Relaxed structures: ZnSe

The crystal structure of ZnSe was changed from zinc blende to NiAs type, wurtzite or P4/nmm. The composition was held, and the atoms and the lattice relaxed within each structure's symmetry.

ZnSe (F-43m), relaxed in r2SCAN+D3(BJ) (VASP):
{"group": "F-43m", "cell": {"a": 5.634}, "sites": [["Se", "4d", 0.25, 0.25, 0.75], ["Zn", "4a", 0, 0, 0]]}

ZnSe (F-43m), relaxed in LDA (SIESTA):
{"group": "F-43m", "cell": {"a": 5.574}, "sites": [["Se", "4d", 0.25, 0.25, 0.75], ["Zn", "4a", 0, 0, 0]]}

ZnSe (P63mc), relaxed in r2SCAN+D3(BJ) (VASP):
{"group": "P6_3mc", "cell": {"a": 3.977, "c": 6.536}, "sites": [["Se", "2b", "1/3", "2/3", 0.3744], ["Zn", "2b", "1/3", "2/3", 0.0006]]}

ZnSe (P4/nmm), relaxed in LDA (SIESTA) (doubtful: it relaxed to a cell whose proportions differ from the given one's by over 8%):
{"group": "P4/nmm", "origin": 2, "cell": {"a": 4.008, "c": 4.855}, "sites": [["Se", "2c", 0.25, 0.25, 0.3013], ["Zn", "2a", 0.25, 0.75, 0]]}
